FePdAs2Se2 (P21)

The starting structure is that of CoAsS (P2_13), with Co replaced by equal parts of Fe and Pd and S replaced by Se in one ordered arrangement.

PBEsol: plane-wave DFT (Quantum ESPRESSO), gave the structure
MACE-MPA-0: machine-learned potential, relaxed for itself

Computing times, on virtual CPUs of a shared server
Method | k-points | One run
PBEsol (Quantum ESPRESSO) | 4×4×4 | 2 min on 8 CPUs
MACE-MPA-0 | n/a | under 1 s on 1 CPU
One run is the wall time to compute the 12-atom cell from scratch, at fixed geometry with those k-points, plus any analysis of its bands, orbitals and charges, which differs between methods.

The properties listed below are for a state with no moment on Fe.

The crystal is monoclinic (P21). Its primitive cell in POSCAR format:
FePdAs2Se2
1.0
5.8633 0 0.0282
0 5.842 0
0.0281 0 5.8459
Fe As Se Pd
2 4 4 2
Direct
0.9978 0.9969 0.7494
0.0022 0.4969 0.2506
0.6364 0.8876 0.8596
0.1029 0.6305 0.6172
0.3636 0.3876 0.1404
0.8971 0.1305 0.3828
0.3614 0.1126 0.6404
0.8957 0.3696 0.8817
0.1043 0.8696 0.1183
0.6386 0.6126 0.3596
0.4962 0.5029 0.7537
0.5038 0.0029 0.2463

Fe has 3 As at 2.30 to 2.36 and 3 Se at 2.32 to 2.39 Å.

Property | Method and value
Band gap (eV) | PBEsol gives 0.28
Formation energy (eV/atom) | PBEsol gives −0.398, MACE-MPA-0 gives −0.297
Volume per atom (Å³) | PBEsol gives 16.69, MACE-MPA-0 gives 17.54
Bulk modulus (GPa) | MACE-MPA-0 gives 104
Shear modulus (GPa) | MACE-MPA-0 gives 59
Debye temperature from elasticity (K) | MACE-MPA-0 gives 359
Highest TO phonon at Γ (cm⁻¹) | MACE-MPA-0 gives 231

At 0 K, PBEsol in the program VASP finds no imaginary vibration at the zone centre.